Relaxed structures: Si3Ge2Sn

In Si3Ge2Sn, every Si atom was replaced by Ti or Pb. Each began in the structure of Si3Ge2Sn, and the atoms and the lattice relaxed within its symmetry.

Pb3Ge2Sn (P3m1), unstable to distortion according to a learned potential, relaxed in PBE (GPAW):
{"group": "P3m1", "cell": {"a": 4.59, "c": 11.592}, "sites": [["Ge", "1b", "1/3", "2/3", 0.5045], ["Ge", "1c", "2/3", "1/3", 0.8248], ["Pb", "1a", 0, 0, 0.1783], ["Pb", "1b", "1/3", "2/3", 0.7463], ["Pb", "1c", "2/3", "1/3", 0.0622], ["Sn", "1a", 0, 0, 0.4339]]}
